Relaxed structures: Ga2Al2SbAs3

Films of Ga2Al2SbAs3 with (11-20) faces were cut to different thicknesses. Each has the bulk's composition, and bare surfaces. Indices refer to the conventional cell of the ordered crystal (R3m). The in-plane lattice was held at the bulk's, and all atoms relaxed.

The (11-20) surface of Ga2Al2SbAs3 (R3m), 4.1 Å film, relaxed in PBE:
16
Lattice="13.7281 -0.0017 0 -1.2489 7.0648 0 0 0 15.0705" pbc="T T F"
Sb 3.208 6.821 6.026
As 0.652 1.571 6.327
As 10.709 3.302 6.34
As 7.032 5.023 6.325
Ga 2.94 1.58 7.25
Ga 5.62 6.86 7.197
Al 12.962 3.325 7.309
Al 9.289 5.068 7.294
Al 9.913 1.536 7.776
Ga 2.316 5.113 7.821
Al 12.337 6.857 7.761
Ga 6.244 3.328 7.873
As 7.657 1.491 8.745
As 0.028 5.103 8.744
As 10.084 6.834 8.731
Sb 3.833 3.289 9.044

The (11-20) surface of Ga2Al2SbAs3 (R3m), 6.2 Å film, relaxed in PBE:
24
Lattice="13.7281 -0.0017 0 -1.2489 7.0648 0 0 0 17.141" pbc="T T F"
Sb 3.112 6.551 6.076
As 0.491 1.313 6.335
As 10.602 3.082 6.345
As 6.968 4.851 6.302
Ga 2.893 1.571 6.801
Ga 5.657 6.869 6.883
Al 12.952 3.314 6.987
Al 9.314 5.078 6.965
Al 0.043 0.24 8.571
As 7.655 1.503 8.571
Al 10.124 1.994 8.571
Sb 3.857 3.306 8.571
Ga 6.531 3.792 8.571
As 0.01 5.072 8.571
Ga 2.495 5.612 8.571
As 10.06 6.812 8.571
Al 12.952 3.314 10.154
Al 9.314 5.078 10.176
Ga 2.893 1.571 10.34
Ga 5.657 6.869 10.258
As 0.491 1.313 10.806
As 10.602 3.082 10.796
As 6.968 4.851 10.839
Sb 3.112 6.551 11.065

The (11-20) surface of Ga2Al2SbAs3 (R3m), 8.3 Å film, relaxed in PBE:
32
Lattice="13.7281 -0.0017 0 -1.2489 7.0648 0 0 0 19.2115" pbc="T T F"
Sb 3.134 6.569 5.943
As 0.476 1.301 6.338
As 10.595 3.09 6.345
As 6.975 4.852 6.336
Ga 2.878 1.479 6.867
Ga 5.613 6.821 6.975
Al 12.914 3.254 7.107
Al 9.293 5.029 7.117
Ga 2.444 5.476 8.319
Al 0.033 0.156 8.497
Al 10.08 1.904 8.461
Ga 6.443 3.673 8.478
As 7.629 1.444 8.617
Sb 3.797 3.213 8.628
As -0.01 5.01 8.618
As 10.051 6.768 8.67
As 10.675 3.235 10.541
As 0.614 1.478 10.593
As 7.005 4.976 10.594
Sb 3.172 6.745 10.583
Ga 7.067 0.14 10.733
Al -0.591 3.688 10.714
Al 9.456 5.436 10.75
Ga 3.068 1.943 10.893
Al 9.917 1.497 12.094
Al 12.289 6.787 12.105
Ga 6.238 3.289 12.237
Ga 2.254 5.011 12.344
As 7.599 1.319 12.876
As -0.148 4.834 12.873
As 9.971 6.622 12.866
Sb 3.759 3.037 13.268

The (11-20) surface of Ga2Al2SbAs3 (R3m), 10.4 Å film, relaxed in PBE:
40
Lattice="13.7281 -0.0017 0 -1.2489 7.0648 0 0 0 21.282" pbc="T T F"
Sb 3.122 6.507 5.967
As 0.445 1.259 6.358
As 10.572 3.051 6.398
As 6.958 4.824 6.353
Ga 2.86 1.444 6.783
Ga 5.606 6.801 6.97
Al 12.901 3.225 7.104
Al 9.275 5.01 7.106
Ga 2.442 5.452 8.37
Al 0.015 0.133 8.537
Al 10.078 1.896 8.543
Sb 3.803 3.196 8.485
Ga 6.445 3.67 8.523
As 7.626 1.442 8.6
As -0.017 4.997 8.594
As 10.044 6.759 8.63
Ga 7.037 0.097 10.641
As 0.559 1.409 10.641
Ga 3.009 1.871 10.641
As 10.658 3.178 10.641
Al -0.593 3.651 10.641
As 7 4.939 10.641
Al 9.456 5.397 10.641
Sb 3.146 6.69 10.641
Al 0.015 0.133 12.745
As 7.626 1.442 12.682
Al 10.078 1.896 12.739
As -0.017 4.997 12.688
As 10.044 6.759 12.652
Sb 3.803 3.196 12.797
Ga 6.445 3.67 12.759
Ga 2.442 5.452 12.912
Al 12.901 3.225 14.178
Al 9.275 5.01 14.176
Ga 5.606 6.801 14.312
Ga 2.86 1.444 14.499
As 0.445 1.259 14.924
As 10.572 3.051 14.884
As 6.958 4.824 14.929
Sb 3.122 6.507 15.315
